Relaxed structures: Be4TeO7

Biaxial strain was applied to Be4TeO7 in the (111) plane. Positive strain is tensile. The atoms and the rest of the lattice relaxed, so that the only stress is the imposed one.

Be4TeO7 (F-43m), relaxed in PBEsol (VASP):
{"group": "F-43m", "cell": {"a": 7.605}, "sites": [["Be", "16e", 0.1271, 0.1271, 0.3729], ["O", "4c", 0.25, 0.25, 0.25], ["O", "24f", 0, 0, 0.254], ["Te", "4a", 0, 0, 0]]}

Be4TeO7 (F-43m), -0.5% biaxial strain in the (111) plane, relaxed in PBEsol (VASP):
{"group": "R3m", "cell": {"a": 5.35, "c": 13.206}, "sites": [["Be", "3a", 0, 0, 0.3728], ["Be", "9b", 0.0057, 0.5028, 0.8755], ["O", "3a", 0, 0, 0.2502], ["O", "9b", 0.0055, 0.5027, 0.2486], ["O", "9b", 0.1694, 0.3389, 0.0848], ["Te", "3a", 0, 0, 0.0001]]}

Be4TeO7 (F-43m), -1% biaxial strain in the (111) plane, relaxed in PBEsol (VASP):
{"group": "R3m", "cell": {"a": 5.324, "c": 13.241}, "sites": [["Be", "3a", 0, 0, 0.6273], ["Be", "9b", 0.1695, 0.339, 0.458], ["O", "3a", 0, 0, 0.7496], ["O", "9b", 0.0057, 0.5028, 0.2484], ["O", "9b", 0.1694, 0.3389, 0.0847], ["Te", "3a", 0, 0, 0.9998]]}

Be4TeO7 (F-43m), -1.5% biaxial strain in the (111) plane, relaxed in PBEsol (VASP):
{"group": "R3m", "cell": {"a": 5.297, "c": 13.276}, "sites": [["Be", "3a", 0, 0, 0.6274], ["Be", "9b", 0.1695, 0.339, 0.4583], ["O", "3a", 0, 0, 0.7495], ["O", "9b", 0.0058, 0.5029, 0.2482], ["O", "9b", 0.1694, 0.3389, 0.0847], ["Te", "3a", 0, 0, 0.9996]]}

Be4TeO7 (F-43m), -1.5% biaxial strain in the (111) plane, other dimensions held, relaxed in PBEsol (VASP):
{"group": "R3m", "cell": {"a": 5.297, "c": 13.172}, "sites": [["Be", "3a", 0, 0, 0.6272], ["Be", "9b", 0.1694, 0.3388, 0.4581], ["O", "3a", 0, 0, 0.7496], ["O", "9b", 0.006, 0.503, 0.2483], ["O", "9b", 0.1696, 0.3392, 0.0848], ["Te", "3a", 0, 0, 0.9998]]}
